Relaxed structures: MgZn2S3

One point defect at a time was put into MgZn2S3: Mg vacancy; S interstitial. The perfect cell has 30 atoms. Its lattice was held, and the atoms relaxed.

MgZn2S3 (I-4m2), relaxed in LDA (CP2K):
{"group": "I-4m2", "cell": {"a": 3.823, "c": 16.315}, "sites": [["Mg", "2a", 0, 0, 0], ["S", "2c", 0, 0.5, 0.25], ["S", "4f", 0, 0.5, 0.5911], ["Zn", "4e", 0, 0, 0.3294]]}

A neutral Mg vacancy in MgZn2S3 (I-4m2), 30-atom cell, spin-polarized, relaxed in r2SCAN (our DFT code):
{"group": "I-4", "cell": {"a": 8.651, "c": 16.491}, "sites": [["Mg", "8g", 0.1144, 0.6959, 0.4997], ["S", "2d", 0, 0.5, 0.75], ["S", "4f", 0, 0.5, 0.0888], ["S", "8g", 0.093, 0.1859, 0.9093], ["S", "8g", 0.0941, 0.205, 0.5882], ["S", "8g", 0.1021, 0.2015, 0.2522], ["Zn", "4e", 0, 0, 0.3322], ["Zn", "8g", 0.0969, 0.7036, 0.1686], ["Zn", "8g", 0.0982, 0.7029, 0.8308]]}

A neutral Mg vacancy in MgZn2S3 (I-4m2), 30-atom cell, spin-polarized, relaxed in PBEsol (our DFT code):
{"group": "I-4", "cell": {"a": 8.603, "c": 16.438}, "sites": [["Mg", "8g", 0.1166, 0.6952, 0.5003], ["S", "2d", 0, 0.5, 0.75], ["S", "4f", 0, 0.5, 0.0895], ["S", "8g", 0.0907, 0.1811, 0.91], ["S", "8g", 0.0936, 0.2057, 0.589], ["S", "8g", 0.1022, 0.2016, 0.2521], ["Zn", "4e", 0, 0, 0.3319], ["Zn", "8g", 0.0966, 0.7034, 0.831], ["Zn", "8g", 0.0977, 0.7047, 0.1683]]}

A neutral Mg vacancy in MgZn2S3 (I-4m2), 30-atom cell, spin-polarized, relaxed in LDA (CP2K):
{"group": "I-4", "cell": {"a": 8.549, "c": 16.315}, "sites": [["Mg", "8g", 0.1191, 0.695, 0.5003], ["S", "2d", 0, 0.5, 0.75], ["S", "4f", 0, 0.5, 0.0904], ["S", "8g", 0.0883, 0.1757, 0.9101], ["S", "8g", 0.0927, 0.2066, 0.5901], ["S", "8g", 0.1027, 0.2017, 0.2524], ["Zn", "4e", 0, 0, 0.3315], ["Zn", "8g", 0.0955, 0.7038, 0.8307], ["Zn", "8g", 0.0974, 0.7054, 0.1686]]}

A neutral S interstitial in MgZn2S3 (I-4m2), 30-atom cell, relaxed in r2SCAN (our DFT code):
31
Lattice="3.8689 7.7378 0 7.7378 -3.8689 0 1.9345 -5.8034 -8.2456" pbc="T T T"
S 8.668 0.01 -7.158
S 10.769 -0.002 -7.158
S 2.179 -3.872 -6.79
S 5.905 -3.886 -6.812
S 9.663 -3.844 -6.812
S 5.652 0.011 -6.79
Zn 7.784 -3.865 -5.466
Zn 4.046 -3.859 -5.438
Zn 3.785 -0.003 -5.438
Zn 7.432 0.009 -5.242
Zn 12.005 -0.002 -5.242
S 7.826 -5.778 -4.112
S 7.742 -1.952 -4.112
S 3.915 -1.931 -4.122
S 3.903 1.915 -4.109
S 7.796 1.962 -4.109
Zn 5.828 -1.958 -2.776
Zn 2.002 -1.903 -2.776
Zn 9.688 -1.877 -2.823
Zn 5.85 1.938 -2.827
Zn 9.749 1.885 -2.823
S 5.883 0.027 -1.549
S 9.719 0.004 -1.465
S 1.96 0.069 -1.547
S 5.816 3.85 -1.549
S 9.739 3.807 -1.547
Mg 3.92 0.036 -0.103
Mg 7.78 3.84 -0.103
Mg 0.046 0.004 -0.026
Mg 7.765 -0.001 -0.006
Mg 3.934 3.878 -0.006

A neutral S interstitial in MgZn2S3 (I-4m2), 30-atom cell, relaxed in PBEsol (our DFT code):
31
Lattice="3.8476 7.6952 0 7.6952 -3.8476 0 1.9238 -5.7714 -8.2188" pbc="T T T"
S 8.604 0.008 -7.155
S 10.726 0 -7.155
S 2.157 -3.852 -6.751
S 5.872 -3.863 -6.775
S 9.611 -3.825 -6.775
S 5.631 0.012 -6.751
Zn 4.021 -3.835 -5.414
Zn 7.741 -3.844 -5.439
Zn 3.766 -0.005 -5.414
Zn 7.41 0.009 -5.222
Zn 11.921 -0.002 -5.222
S 7.781 -5.745 -4.095
S 3.894 -1.92 -4.106
S 7.701 -1.942 -4.095
S 3.875 1.902 -4.096
S 7.759 1.953 -4.096
Zn 1.991 -1.894 -2.77
Zn 5.796 -1.947 -2.77
Zn 9.633 -1.864 -2.812
Zn 5.817 1.928 -2.833
Zn 9.697 1.871 -2.812
S 5.849 0.029 -1.558
S 1.946 0.068 -1.551
S 5.786 3.826 -1.558
S 9.689 3.787 -1.551
S 9.665 0.004 -1.46
Mg 3.897 0.048 -0.109
Mg 7.738 3.807 -0.109
Mg 0.046 0.004 -0.02
Mg 7.712 -0.005 -0.002
Mg 3.923 3.86 -0.002

A neutral S interstitial in MgZn2S3 (I-4m2), 30-atom cell, relaxed in LDA (CP2K):
31
Lattice="3.8233 7.6465 0 7.6465 -3.8233 0 1.9116 -5.7349 -8.1573" pbc="T T T"
Mg 9.58 -5.741 -8.153
Mg 5.805 -1.898 -8.153
S 8.546 0.008 -7.097
S 10.661 -0.001 -7.097
S 2.144 -3.828 -6.677
S 5.835 -3.841 -6.706
S 9.55 -3.798 -6.706
S 5.593 0.012 -6.677
Zn 3.997 -3.811 -5.361
Zn 7.692 -3.819 -5.389
Zn 3.741 -0.005 -5.361
Zn 7.375 0.01 -5.177
Zn 11.832 -0.003 -5.177
S 7.733 -5.708 -4.065
S 3.869 -1.908 -4.071
S 7.652 -1.931 -4.065
S 3.848 1.888 -4.062
S 7.713 1.942 -4.062
Zn 1.977 -1.882 -2.757
Zn 5.761 -1.933 -2.757
Zn 9.569 -1.852 -2.801
Zn 5.781 1.915 -2.824
Zn 9.639 1.859 -2.801
S 5.82 0.029 -1.564
S 1.931 0.068 -1.557
S 5.741 3.801 -1.564
S 9.631 3.763 -1.557
S 9.604 0.004 -1.466
Mg 3.876 0.062 -0.122
Mg 7.685 3.769 -0.122
Mg 0.046 0.004 -0.014
